Relaxed structures: InGaZnO4

In InGaZnO4, one In atom in 4 was replaced by Fe or Bi. All runs used one cell of 28 atoms, in which the atoms and the lattice relaxed.

Fe substituting for In in InGaZnO4 (R3m), 1 in 4, spin-polarized, relaxed in HSE06:
{"group": "R3m", "cell": {"a": 6.563, "c": 25.75}, "sites": [["Fe", "3a", 0, 0, 0.2157], ["Ga", "3a", 0, 0, 0.432], ["Ga", "9b", 0.1673, 0.3347, 0.7652], ["In", "9b", 0.1671, 0.3341, 0.5481], ["O", "3a", 0, 0, 0.0947], ["O", "3a", 0, 0, 0.3563], ["O", "3a", 0, 0, 0.5082], ["O", "3a", 0, 0, 0.9224], ["O", "9b", 0.0033, 0.5017, 0.3547], ["O", "9b", 0.0163, 0.5081, 0.9216], ["O", "9b", 0.1672, 0.3345, 0.4328], ["O", "9b", 0.1748, 0.3497, 0.8413], ["Zn", "3a", 0, 0, 0.9999], ["Zn", "9b", 0.0022, 0.5011, 0.998]]}

Fe substituting for In in InGaZnO4 (R3m), 1 in 4, spin-polarized, relaxed in PBEsol:
{"group": "R3m", "cell": {"a": 6.572, "c": 25.692}, "sites": [["Fe", "3a", 0, 0, 0.2169], ["Ga", "3a", 0, 0, 0.4317], ["Ga", "9b", 0.1673, 0.3347, 0.7652], ["In", "9b", 0.1673, 0.3346, 0.5482], ["O", "3a", 0, 0, 0.0937], ["O", "3a", 0, 0, 0.3557], ["O", "3a", 0, 0, 0.5083], ["O", "3a", 0, 0, 0.9231], ["O", "9b", 0.004, 0.502, 0.3543], ["O", "9b", 0.0176, 0.5088, 0.9219], ["O", "9b", 0.167, 0.3341, 0.4326], ["O", "9b", 0.1753, 0.3506, 0.8413], ["Zn", "3a", 0, 0, 0.0003], ["Zn", "9b", 0.0019, 0.5009, 0.9981]]}

Fe substituting for In in InGaZnO4 (R3m), 1 in 4, spin-polarized, relaxed in r2SCAN:
{"group": "R3m", "cell": {"a": 6.563, "c": 25.718}, "sites": [["Fe", "3a", 0, 0, 0.2162], ["Ga", "3a", 0, 0, 0.4318], ["Ga", "9b", 0.1673, 0.3347, 0.7651], ["In", "9b", 0.1672, 0.3343, 0.5482], ["O", "3a", 0, 0, 0.0942], ["O", "3a", 0, 0, 0.3561], ["O", "3a", 0, 0, 0.5081], ["O", "3a", 0, 0, 0.9229], ["O", "9b", 0.0037, 0.5018, 0.3545], ["O", "9b", 0.0166, 0.5083, 0.9219], ["O", "9b", 0.1672, 0.3344, 0.4326], ["O", "9b", 0.1749, 0.3499, 0.8411], ["Zn", "3a", 0, 0, 0.0001], ["Zn", "9b", 0.0021, 0.5011, 0.9981]]}

Fe substituting for In in InGaZnO4 (R3m), 1 in 4, spin-polarized, relaxed in r2SCAN+rVV10:
{"group": "R3m", "cell": {"a": 6.547, "c": 25.648}, "sites": [["Fe", "3a", 0, 0, 0.2162], ["Ga", "3a", 0, 0, 0.4318], ["Ga", "9b", 0.1673, 0.3347, 0.7651], ["In", "9b", 0.1672, 0.3343, 0.5482], ["O", "3a", 0, 0, 0.0942], ["O", "3a", 0, 0, 0.3561], ["O", "3a", 0, 0, 0.5081], ["O", "3a", 0, 0, 0.923], ["O", "9b", 0.0038, 0.5019, 0.3545], ["O", "9b", 0.0167, 0.5083, 0.922], ["O", "9b", 0.1672, 0.3344, 0.4327], ["O", "9b", 0.1751, 0.3502, 0.8411], ["Zn", "3a", 0, 0, 0.0001], ["Zn", "9b", 0.0022, 0.5011, 0.9981]]}

Bi substituting for In in InGaZnO4 (R3m), 1 in 4, relaxed in HSE06:
{"group": "R3m", "cell": {"a": 6.717, "c": 25.741}, "sites": [["Bi", "3a", 0, 0, 0.7848], ["Ga", "3a", 0, 0, 0.5697], ["Ga", "9b", 0.1676, 0.3352, 0.9024], ["In", "9b", 0.167, 0.334, 0.1179], ["O", "3a", 0, 0, 0.0769], ["O", "3a", 0, 0, 0.494], ["O", "3a", 0, 0, 0.647], ["O", "3a", 0, 0, 0.8985], ["O", "9b", 0.0044, 0.5022, 0.6445], ["O", "9b", 0.02, 0.51, 0.0757], ["O", "9b", 0.1678, 0.3356, 0.2383], ["O", "9b", 0.1777, 0.3553, 0.8274], ["Zn", "3a", 0, 0, 0.0006], ["Zn", "9b", 0.0028, 0.5014, 0.9986]]}

Bi substituting for In in InGaZnO4 (R3m), 1 in 4, relaxed in PBEsol:
{"group": "R3m", "cell": {"a": 6.724, "c": 25.703}, "sites": [["Bi", "3a", 0, 0, 0.2153], ["Ga", "3a", 0, 0, 0.4301], ["Ga", "9b", 0.0017, 0.5008, 0.4308], ["In", "9b", 0.0008, 0.5004, 0.2158], ["O", "3a", 0, 0, 0.1017], ["O", "3a", 0, 0, 0.3526], ["O", "3a", 0, 0, 0.506], ["O", "3a", 0, 0, 0.9235], ["O", "9b", 0.0022, 0.5011, 0.0946], ["O", "9b", 0.0222, 0.5111, 0.5059], ["O", "9b", 0.1692, 0.3383, 0.6883], ["O", "9b", 0.1766, 0.3531, 0.2582], ["Zn", "3a", 0, 0, 0.9995], ["Zn", "9b", 0.168, 0.336, 0.335]]}

Bi substituting for In in InGaZnO4 (R3m), 1 in 4, relaxed in r2SCAN:
{"group": "R3m", "cell": {"a": 6.718, "c": 25.711}, "sites": [["Bi", "3a", 0, 0, 0.2158], ["Ga", "3a", 0, 0, 0.4301], ["Ga", "9b", 0.0016, 0.5008, 0.4308], ["In", "9b", 0.0007, 0.5004, 0.2155], ["O", "3a", 0, 0, 0.1013], ["O", "3a", 0, 0, 0.3527], ["O", "3a", 0, 0, 0.5058], ["O", "3a", 0, 0, 0.9234], ["O", "9b", 0.0023, 0.5011, 0.0948], ["O", "9b", 0.022, 0.511, 0.5057], ["O", "9b", 0.169, 0.3381, 0.6886], ["O", "9b", 0.1772, 0.3545, 0.2581], ["Zn", "3a", 0, 0, 0.9995], ["Zn", "9b", 0.1682, 0.3364, 0.335]]}

Bi substituting for In in InGaZnO4 (R3m), 1 in 4, relaxed in r2SCAN+rVV10:
{"group": "R3m", "cell": {"a": 6.699, "c": 25.648}, "sites": [["Bi", "3a", 0, 0, 0.784], ["Ga", "3a", 0, 0, 0.5699], ["Ga", "9b", 0.1674, 0.3349, 0.9025], ["In", "9b", 0.167, 0.3341, 0.1178], ["O", "3a", 0, 0, 0.0766], ["O", "3a", 0, 0, 0.4942], ["O", "3a", 0, 0, 0.6474], ["O", "3a", 0, 0, 0.8987], ["O", "9b", 0.0048, 0.5024, 0.6448], ["O", "9b", 0.0214, 0.5107, 0.0751], ["O", "9b", 0.1678, 0.3356, 0.2385], ["O", "9b", 0.1777, 0.3554, 0.8276], ["Zn", "3a", 0, 0, 0.0005], ["Zn", "9b", 0.0031, 0.5016, 0.9984]]}
